Crystal record: CoPd2Fe (Cm)

This crystal was built from CoPd2Ni (Cm; itself made from Ni by substitution) by replacing Ni by Fe.

We optimised the atoms and lattice with plane-wave PBE in VASP, keeping the symmetry. For comparison we relaxed it with the machine-learned potential MACE-MPA-0.

Computing times, on virtual CPUs of a shared server
Method | k-points | Work | Runs | Total CPU time
PBE (VASP) | 15×15×9 | 5 cells of 4 atoms, relaxed | 40 | 9 h
MACE-MPA-0 | n/a | 5 cells of 4 atoms, relaxed, some with phonons and elastic constants | 243 | 1.9 min
This crystal was computed as one of a series. A total includes any relaxation, mostly from another method's geometry, and further runs for band edges, spin states, other properties or references, whose cells and meshes can differ.

The Fermi velocity is from interpolated bands, which at times puts it 10 to 20% too low. The density of states is a broadened average over interpolated bands, and can be 20% or more from the value at the Fermi level itself. Bulk CoPd2Fe was computed with parallel spins. At its relaxed geometry under PBE, one antiparallel start ends about 290 meV per magnetic atom higher, and no other order was tried.

Monoclinic, Cm (No. 8), with a = 9.135 Å, b = 2.764 Å, c = 4.534 Å, β = 107.8°
Co 2a (0.519, 0, 0.486)
Fe 2a (0.230, 0, 0.763)
Pd 2a (0.988, 0, 0.965), 2a (0.763, 0, 0.286)

Property | PBE | MACE-MPA-0
Formation energy (eV/atom) | −0.013 | −0.003
Spin moment per atom (μB) | 1.37 | n/a
Volume per atom (Å³) | 13.62 | 13.80
Bulk modulus (GPa) | n/a | 158
Density of states at E_F (states/eV per atom) | 0.83 | n/a
Mean Fermi velocity (10⁵ m/s) | 3.1 | n/a

It has no band gap in PBE, and the states at the Fermi level are mainly Co d and Pd d.

At 0 K, MACE-MPA-0 finds no imaginary vibration in a supercell of 32 atoms.